Relaxed structures: Ti2V2W3

Films of Ti2V2W3 with (10-11) faces were cut to different thicknesses. Each has the bulk's composition, and bare surfaces. Indices refer to the conventional cell of the ordered crystal (R-3m). The in-plane lattice was held at the bulk's, and all atoms relaxed.

Ti2V2W3 (R-3m), relaxed in PBEsol:
{"group": "R-3m", "cell": {"a": 4.392, "c": 18.731}, "sites": [["Ti", "6c", 0, 0, 0.4249], ["V", "6c", 0, 0, 0.2868], ["W", "3a", 0, 0, 0], ["W", "6c", 0, 0, 0.1448]]}

The (10-11) surface of Ti2V2W3 (R-3m), 3.7 Å film, relaxed in r2SCAN:
7
Lattice="6.7749 -0.0064 0 -1.4436 4.1869 0 0 0 16.168" pbc="T T F"
Ti 3.114 3.416 6.569
V 0.311 0.107 7.298
W 2.876 0.991 7.796
W 5.334 1.839 8.084
W 1.017 2.693 8.372
V 3.581 3.577 8.87
Ti 0.779 0.268 9.599

The (10-11) surface of Ti2V2W3 (R-3m), 3.7 Å film, relaxed in PBEsol:
7
Lattice="6.7395 0.0008 0 -1.4316 4.1522 0 0 0 16.168" pbc="T T F"
Ti 3.107 3.394 6.567
V 0.306 0.105 7.288
W 2.857 0.985 7.776
W 5.308 1.83 8.084
W 1.019 2.674 8.392
V 3.57 3.554 8.88
Ti 0.769 0.265 9.601

The (10-11) surface of Ti2V2W3 (R-3m), 7.5 Å film, spin-polarized, relaxed in r2SCAN:
14
Lattice="6.7749 -0.0064 0 -1.4436 4.1869 0 0 0 19.8961" pbc="T T F"
Ti 3.117 3.417 6.566
V 0.378 0.13 7.097
W 2.84 0.979 7.638
W 5.291 1.824 8.102
W 1.072 2.712 8.536
V 3.534 3.561 9.119
Ti 0.645 0.222 9.658
Ti 3.25 1.12 10.239
V 5.692 1.963 10.777
W 1.379 2.818 11.361
W 3.935 3.699 11.794
W 1.055 0.364 12.258
V 3.517 1.212 12.799
Ti -0.666 2.113 13.33

The (10-11) surface of Ti2V2W3 (R-3m), 7.5 Å film, spin-polarized, relaxed in PBEsol:
14
Lattice="6.7395 0.0008 0 -1.4316 4.1522 0 0 0 19.8961" pbc="T T F"
Ti 3.216 3.432 6.631
V 0.391 0.135 7.21
W 2.85 0.983 7.63
W 5.282 1.821 8.129
W 1.104 2.703 8.532
V 3.568 3.553 9.148
Ti 0.664 0.229 9.677
Ti 3.211 1.107 10.219
V 5.616 1.936 10.749
W 1.34 2.785 11.364
W 3.901 3.668 11.767
W 1.025 0.354 12.267
V 3.485 1.202 12.686
Ti 5.967 2.057 13.265

The (10-11) surface of Ti2V2W3 (R-3m), 11.2 Å film, spin-polarized, relaxed in r2SCAN:
21
Lattice="6.7749 -0.0064 0 -1.4436 4.1869 0 0 0 23.6243" pbc="T T F"
Ti 3.104 3.413 6.545
V 0.383 0.132 7.073
W 2.832 0.976 7.631
W 5.29 1.824 8.08
W 1.056 2.706 8.539
V 3.527 3.559 9.087
Ti 0.628 0.216 9.65
Ti 3.235 1.115 10.208
V 5.665 1.953 10.736
W 1.358 2.81 11.269
W 3.892 3.684 11.812
W 1.096 0.378 12.355
V 3.563 1.229 12.889
Ti 5.993 2.066 13.416
Ti 1.826 2.972 13.974
V 4.257 3.81 14.538
W 1.397 0.482 15.086
W 3.938 1.358 15.544
W -0.379 2.212 15.994
V 2.07 3.056 16.551
Ti 4.681 3.956 17.079

The (10-11) surface of Ti2V2W3 (R-3m), 11.2 Å film, spin-polarized, relaxed in PBEsol:
21
Lattice="6.7395 0.0008 0 -1.4316 4.1522 0 0 0 23.6243" pbc="T T F"
Ti 3.213 3.431 6.654
V 0.374 0.129 7.209
W 2.839 0.979 7.654
W 5.277 1.819 8.138
W 1.089 2.698 8.559
V 3.566 3.552 9.164
Ti 0.631 0.217 9.677
Ti 3.212 1.107 10.224
V 5.658 1.951 10.752
W 1.358 2.791 11.275
W 3.876 3.659 11.812
W 1.086 0.374 12.349
V 3.525 1.216 12.872
Ti 5.971 2.059 13.4
Ti 1.813 2.948 13.948
V 4.185 3.766 14.46
W 1.355 0.467 15.065
W 3.906 1.347 15.486
W -0.395 2.187 15.97
V 2.07 3.037 16.415
Ti 4.539 3.888 16.97
